Relaxed structures: LiAg2In

In LiAg2In, every In atom was replaced by Ge, Cd or Sb. Each began in the structure of LiAg2In, and the atoms and the lattice relaxed within its symmetry.

LiAg2In (Fm-3m), relaxed in PBE (VASP):
{"group": "Fm-3m", "cell": {"a": 6.642}, "sites": [["Ag", "8c", 0.25, 0.25, 0.25], ["In", "4a", 0, 0, 0], ["Li", "4b", 0, 0, 0.5]]}

LiAg2In (Fm-3m), relaxed in WC (GPAW):
{"group": "Fm-3m", "cell": {"a": 6.515}, "sites": [["Ag", "8c", 0.25, 0.25, 0.25], ["In", "4a", 0, 0, 0], ["Li", "4b", 0, 0, 0.5]]}

LiAg2Cd (Fm-3m), relaxed in PBE (VASP):
{"group": "Fm-3m", "cell": {"a": 6.614}, "sites": [["Ag", "8c", 0.25, 0.25, 0.25], ["Cd", "4a", 0, 0, 0], ["Li", "4b", 0, 0, 0.5]]}

LiAg2Cd (Fm-3m), relaxed in r2SCAN (GPAW):
{"group": "Fm-3m", "cell": {"a": 6.534}, "sites": [["Ag", "8c", 0.25, 0.25, 0.25], ["Cd", "4a", 0, 0, 0], ["Li", "4b", 0, 0, 0.5]]}

LiAg2Sb (Fm-3m), unstable to distortion according to a learned potential, relaxed in PBE (VASP):
{"group": "Fm-3m", "cell": {"a": 6.769}, "sites": [["Ag", "8c", 0.25, 0.25, 0.25], ["Li", "4b", 0, 0, 0.5], ["Sb", "4a", 0, 0, 0]]}

LiAg2Sb (Fm-3m), unstable to distortion according to a learned potential, relaxed in WC (GPAW):
{"group": "Fm-3m", "cell": {"a": 6.654}, "sites": [["Ag", "8c", 0.25, 0.25, 0.25], ["Li", "4b", 0, 0, 0.5], ["Sb", "4a", 0, 0, 0]]}

LiAg2Sb (Fm-3m), unstable to distortion according to a learned potential, relaxed in r2SCAN (GPAW):
{"group": "Fm-3m", "cell": {"a": 6.732}, "sites": [["Ag", "8c", 0.25, 0.25, 0.25], ["Li", "4b", 0, 0, 0.5], ["Sb", "4a", 0, 0, 0]]}

LiAg2Ge (Fm-3m), held on the lattice of LiAg2In, relaxed in PBE (VASP):
{"group": "Fm-3m", "cell": {"a": 6.642}, "sites": [["Ag", "8c", 0.25, 0.25, 0.25], ["Ge", "4a", 0, 0, 0], ["Li", "4b", 0, 0, 0.5]]}

LiAg2Ge (Fm-3m), held on the lattice of LiAg2In, relaxed in r2SCAN (GPAW):
{"group": "Fm-3m", "cell": {"a": 6.573}, "sites": [["Ag", "8c", 0.25, 0.25, 0.25], ["Ge", "4a", 0, 0, 0], ["Li", "4b", 0, 0, 0.5]]}
